Ca2LaFe3O9 (P-3m1)

This crystal was modelled from Sr2LaFe3O9 (P-3m1) by replacing Sr by Ca.

How was it computed?
Structure relaxed by r2SCAN in the program VASP. Also run on that structure: the hybrid HSE06 (VASP).

Computing times, on virtual CPUs of a shared Intel Xeon server
Method | k-points | One run
r2SCAN (VASP) | 7×7×5 | not given
r2SCAN (GPAW) | 7×7×5 | 18 min on 8 CPUs
HSE06 (VASP) | 4×4×3 | not given
PBEsol+DMFT (w2dynamics) | 8×8×6 | not given
One run is the wall time to compute the 15-atom cell from scratch, at fixed geometry with those k-points, plus any analysis of its bands, orbitals and charges, which differs between methods. DMFT's k-points and times are for primitive cells, which can have fewer atoms, and one run covers its bands and all the iterations of its loop.

A machine-learned potential finds that this structure, once disturbed, distorts and gains at least 28 meV per atom. r2SCAN tends to overstate a metal's moments. The density of states is a broadened average over interpolated bands, and can be 20% or more from the value at the Fermi level itself. Bulk Ca2LaFe3O9 was computed with parallel spins. At its relaxed geometry under PBEsol, the lower of two antiparallel starts ends about 295 meV per magnetic atom higher, and no other order was tried. That test may not hold for r2SCAN, which finds much larger moments.

What does the calculation predict?
Property | r2SCAN | HSE06
Formation energy (eV/atom) | −2.442 | n/a
Spin moment per atom (μB) | 0.78 | 0.87
Volume per atom (Å³) | 11.01 | n/a
Density of states within 0.4 eV of E_F (states/eV per atom) | 0.23 | n/a

It has no band gap in r2SCAN, and the states at the Fermi level are mainly Fe d. Dynamical mean-field theory (PBEsol+DMFT in w2dynamics; U = 7.2 eV and J = 0.82 eV on Fe d; a static U of 8 eV on O p; no 4f states) describes the paramagnet at 600 K. Such results depend on U and J, and some true Mott insulators stay metals. The paramagnet is a bad metal, in which d electrons of Fe scatter too strongly to form quasiparticles, so it has no mass enhancement. It has unscreened d moments of up to 3.9 μB.

What is known of its stability?
At 0 K, the machine-learned potential SevenNet-l3i5 finds it unstable, with imaginary vibration at the zone centre (down to 148i cm⁻¹).

Where are the atoms?
The crystal is trigonal (P-3m1). Its primitive cell in fractional coordinates:
a, b, c = 5.379, 5.379, 6.592 Å; α, β, γ = 90°, 90°, 120°
O 0.5 0 0
O 0 0.5 0
O 0.5 0.5 0
O 0.1657 0.8343 0.6682
O 0.8343 0.1657 0.3318
O 0.1657 0.3313 0.6682
O 0.8343 0.6687 0.3318
O 0.6687 0.8343 0.6682
O 0.3313 0.1657 0.3318
Fe 0 0 0.5
Fe 0.3333 0.6667 0.831
Fe 0.6667 0.3333 0.169
Ca 0.3333 0.6667 0.3412
Ca 0.6667 0.3333 0.6588
La 0 0 0